Relaxed structures: Ta4Cr3

In Ta4Cr3, every Cr atom was replaced by Ti or Mo. Each began in the structure of Ta4Cr3, and the atoms and the lattice relaxed within its symmetry.

Ta4Cr3 (P6/mmm), relaxed in rVV10 (VASP):
{"group": "P6/mmm", "cell": {"a": 4.917, "c": 5.292}, "sites": [["Cr", "3g", 0, 0.5, 0.5], ["Ta", "2c", "1/3", "2/3", 0], ["Ta", "2e", 0, 0, 0.2484]]}

Ta4Cr3 (P6/mmm), relaxed in r2SCAN+rVV10 (our DFT code):
{"group": "P6/mmm", "cell": {"a": 4.854, "c": 5.22}, "sites": [["Cr", "3g", 0, 0.5, 0.5], ["Ta", "2c", "1/3", "2/3", 0], ["Ta", "2e", 0, 0, 0.2479]]}

Ta4Cr3 (P6/mmm), relaxed in SCAN+rVV10 (VASP):
{"group": "P6/mmm", "cell": {"a": 4.818, "c": 5.197}, "sites": [["Cr", "3g", 0, 0.5, 0.5], ["Ta", "2c", "1/3", "2/3", 0], ["Ta", "2e", 0, 0, 0.2481]]}

Ta4Cr3 (P6/mmm), relaxed in AM05 (SIESTA):
{"group": "P6/mmm", "cell": {"a": 4.841, "c": 5.182}, "sites": [["Cr", "3g", 0, 0.5, 0.5], ["Ta", "2c", "1/3", "2/3", 0], ["Ta", "2e", 0, 0, 0.2481]]}

Ta4Ti3 (P6/mmm), relaxed in rVV10 (VASP):
{"group": "P6/mmm", "cell": {"a": 5.185, "c": 5.401}, "sites": [["Ta", "2c", "1/3", "2/3", 0], ["Ta", "2e", 0, 0, 0.2412], ["Ti", "3g", 0, 0.5, 0.5]]}

Ta4Ti3 (P6/mmm), relaxed in r2SCAN+rVV10 (our DFT code):
{"group": "P6/mmm", "cell": {"a": 5.216, "c": 5.199}, "sites": [["Ta", "2c", "1/3", "2/3", 0], ["Ta", "2e", 0, 0, 0.2436], ["Ti", "3g", 0, 0.5, 0.5]]}

Ta4Ti3 (P6/mmm), relaxed in SCAN+rVV10 (VASP):
{"group": "P6/mmm", "cell": {"a": 5.244, "c": 5.066}, "sites": [["Ta", "2c", "1/3", "2/3", 0], ["Ta", "2e", 0, 0, 0.246], ["Ti", "3g", 0, 0.5, 0.5]]}

Ta4Mo3 (P6/mmm), relaxed in rVV10 (VASP):
{"group": "P6/mmm", "cell": {"a": 5.205, "c": 5.38}, "sites": [["Mo", "3g", 0, 0.5, 0.5], ["Ta", "2c", "1/3", "2/3", 0], ["Ta", "2e", 0, 0, 0.2438]]}

Ta4Mo3 (P6/mmm), relaxed in r2SCAN+rVV10 (our DFT code):
{"group": "P6/mmm", "cell": {"a": 5.128, "c": 5.316}, "sites": [["Mo", "3g", 0, 0.5, 0.5], ["Ta", "2c", "1/3", "2/3", 0], ["Ta", "2e", 0, 0, 0.2429]]}

Ta4Mo3 (P6/mmm), relaxed in SCAN+rVV10 (VASP):
{"group": "P6/mmm", "cell": {"a": 5.117, "c": 5.281}, "sites": [["Mo", "3g", 0, 0.5, 0.5], ["Ta", "2c", "1/3", "2/3", 0], ["Ta", "2e", 0, 0, 0.2432]]}

Ta4Mo3 (P6/mmm), relaxed in AM05 (SIESTA):
{"group": "P6/mmm", "cell": {"a": 5.113, "c": 5.28}, "sites": [["Mo", "3g", 0, 0.5, 0.5], ["Ta", "2c", "1/3", "2/3", 0], ["Ta", "2e", 0, 0, 0.243]]}

Ta4Mo3 (P6/mmm), held on the lattice of Ta4Cr3, relaxed in r2SCAN (our DFT code):
{"group": "P6/mmm", "cell": {"a": 4.865, "c": 5.237}, "sites": [["Mo", "3g", 0, 0.5, 0.5], ["Ta", "2c", "1/3", "2/3", 0], ["Ta", "2e", 0, 0, 0.2389]]}

Ta4Mo3 (P6/mmm), held on the lattice of Ta4Cr3, relaxed in PBEsol (our DFT code):
{"group": "P6/mmm", "cell": {"a": 4.842, "c": 5.194}, "sites": [["Mo", "3g", 0, 0.5, 0.5], ["Ta", "2c", "1/3", "2/3", 0], ["Ta", "2e", 0, 0, 0.2394]]}

Ta4Mo3 (P6/mmm), held on the lattice of Ta4Cr3, relaxed in rVV10 (VASP):
{"group": "P6/mmm", "cell": {"a": 4.916, "c": 5.292}, "sites": [["Mo", "3g", 0, 0.5, 0.5], ["Ta", "2c", "1/3", "2/3", 0], ["Ta", "2e", 0, 0, 0.2393]]}

Ta4Mo3 (P6/mmm), held on the lattice of Ta4Cr3, relaxed in r2SCAN+rVV10 (our DFT code):
{"group": "P6/mmm", "cell": {"a": 4.854, "c": 5.22}, "sites": [["Mo", "3g", 0, 0.5, 0.5], ["Ta", "2c", "1/3", "2/3", 0], ["Ta", "2e", 0, 0, 0.2387]]}

Ta4Mo3 (P6/mmm), held on the lattice of Ta4Cr3, relaxed in SCAN+rVV10 (VASP):
{"group": "P6/mmm", "cell": {"a": 4.818, "c": 5.197}, "sites": [["Mo", "3g", 0, 0.5, 0.5], ["Ta", "2c", "1/3", "2/3", 0], ["Ta", "2e", 0, 0, 0.2388]]}

Ta4Mo3 (P6/mmm), held on the lattice of Ta4Cr3, relaxed in HSE06 (our DFT code):
{"group": "P6/mmm", "cell": {"a": 4.834, "c": 5.271}, "sites": [["Mo", "3g", 0, 0.5, 0.5], ["Ta", "2c", "1/3", "2/3", 0], ["Ta", "2e", 0, 0, 0.2386]]}
